Relaxed structures: Ti4AuGaC2

One point defect at a time was put into Ti4AuGaC2: C vacancy; Ti vacancy (site 2 of 2). The perfect cell has 32 atoms. Its lattice was held, and the atoms relaxed.

Ti4AuGaC2 (P-6m2), relaxed in PBEsol:
{"group": "P-6m2", "cell": {"a": 3.036, "c": 13.439}, "sites": [["Au", "1a", 0, 0, 0], ["C", "2i", "2/3", "1/3", 0.2525], ["Ga", "1d", "1/3", "2/3", 0.5], ["Ti", "2g", 0, 0, 0.3375], ["Ti", "2h", "1/3", "2/3", 0.1666]]}

A neutral C vacancy in Ti4AuGaC2 (P-6m2), 32-atom cell, relaxed in r2SCAN:
{"group": "P3m1", "cell": {"a": 6.128, "c": 13.499}, "sites": [["Au", "1a", 0, 0, 0.9987], ["Au", "3d", 0.0001, 0.5, 0.0011], ["C", "1b", "1/3", "2/3", 0.7477], ["C", "3d", 0.3327, 0.1663, 0.2522], ["C", "3d", 0.3335, 0.1667, 0.7476], ["Ga", "1c", "2/3", "1/3", 0.5009], ["Ga", "3d", 0.1684, 0.3369, 0.4998], ["Ti", "1a", 0, 0, 0.3374], ["Ti", "1a", 0, 0, 0.6626], ["Ti", "1c", "2/3", "1/3", 0.1675], ["Ti", "1c", "2/3", "1/3", 0.8341], ["Ti", "3d", 0.0001, 0.5001, 0.6625], ["Ti", "3d", 0.1599, 0.3197, 0.1638], ["Ti", "3d", 0.1669, 0.3338, 0.8335], ["Ti", "3d", 0.5046, 0.0092, 0.339]]}

A neutral C vacancy in Ti4AuGaC2 (P-6m2), 32-atom cell, relaxed in PBEsol:
{"group": "P3m1", "cell": {"a": 6.072, "c": 13.439}, "sites": [["Au", "1c", "2/3", "1/3", 0.999], ["Au", "3d", 0.1665, 0.333, 0.001], ["C", "1a", 0, 0, 0.7477], ["C", "3d", 0.0001, 0.5001, 0.7476], ["C", "3d", 0.5002, 0.0004, 0.2523], ["Ga", "1b", "1/3", "2/3", 0.5006], ["Ga", "3d", 0.3304, 0.1652, 0.4998], ["Ti", "1b", "1/3", "2/3", 0.1673], ["Ti", "1b", "1/3", "2/3", 0.834], ["Ti", "1c", "2/3", "1/3", 0.3375], ["Ti", "1c", "2/3", "1/3", 0.6626], ["Ti", "3d", 0.1666, 0.3333, 0.6627], ["Ti", "3d", 0.1708, 0.3417, 0.3388], ["Ti", "3d", 0.3331, 0.1666, 0.8333], ["Ti", "3d", 0.3466, 0.1733, 0.1641]]}

A neutral Ti vacancy (site 2 of 2) in Ti4AuGaC2 (P-6m2), 32-atom cell, relaxed in r2SCAN:
{"group": "P3m1", "cell": {"a": 6.128, "c": 13.499}, "sites": [["Au", "1b", "1/3", "2/3", 0.0067], ["Au", "3d", 0.3296, 0.1648, 0.9944], ["C", "1c", "2/3", "1/3", 0.2487], ["C", "1c", "2/3", "1/3", 0.7503], ["C", "3d", 0.167, 0.334, 0.7471], ["C", "3d", 0.1736, 0.3471, 0.256], ["Ga", "1a", 0, 0, 0.4986], ["Ga", "3d", 0.506, 0.0121, 0.5002], ["Ti", "1a", 0, 0, 0.8324], ["Ti", "1b", "1/3", "2/3", 0.3448], ["Ti", "1b", "1/3", "2/3", 0.661], ["Ti", "3d", 0.0037, 0.5018, 0.834], ["Ti", "3d", 0.0118, 0.5059, 0.1693], ["Ti", "3d", 0.327, 0.1635, 0.3328], ["Ti", "3d", 0.3346, 0.1673, 0.663]]}

A neutral Ti vacancy (site 2 of 2) in Ti4AuGaC2 (P-6m2), 32-atom cell, relaxed in PBEsol:
{"group": "P3m1", "cell": {"a": 6.072, "c": 13.439}, "sites": [["Au", "1b", "1/3", "2/3", 0.0046], ["Au", "3d", 0.3272, 0.1636, 0.9963], ["C", "1c", "2/3", "1/3", 0.2493], ["C", "1c", "2/3", "1/3", 0.75], ["C", "3d", 0.167, 0.334, 0.7476], ["C", "3d", 0.1725, 0.3449, 0.2549], ["Ga", "1a", 0, 0, 0.4987], ["Ga", "3d", 0.5042, 0.0084, 0.5001], ["Ti", "1a", 0, 0, 0.8327], ["Ti", "1b", "1/3", "2/3", 0.3431], ["Ti", "1b", "1/3", "2/3", 0.6619], ["Ti", "3d", 0.0021, 0.5011, 0.8343], ["Ti", "3d", 0.0098, 0.5049, 0.1683], ["Ti", "3d", 0.3274, 0.1637, 0.3329], ["Ti", "3d", 0.3341, 0.1671, 0.6632]]}
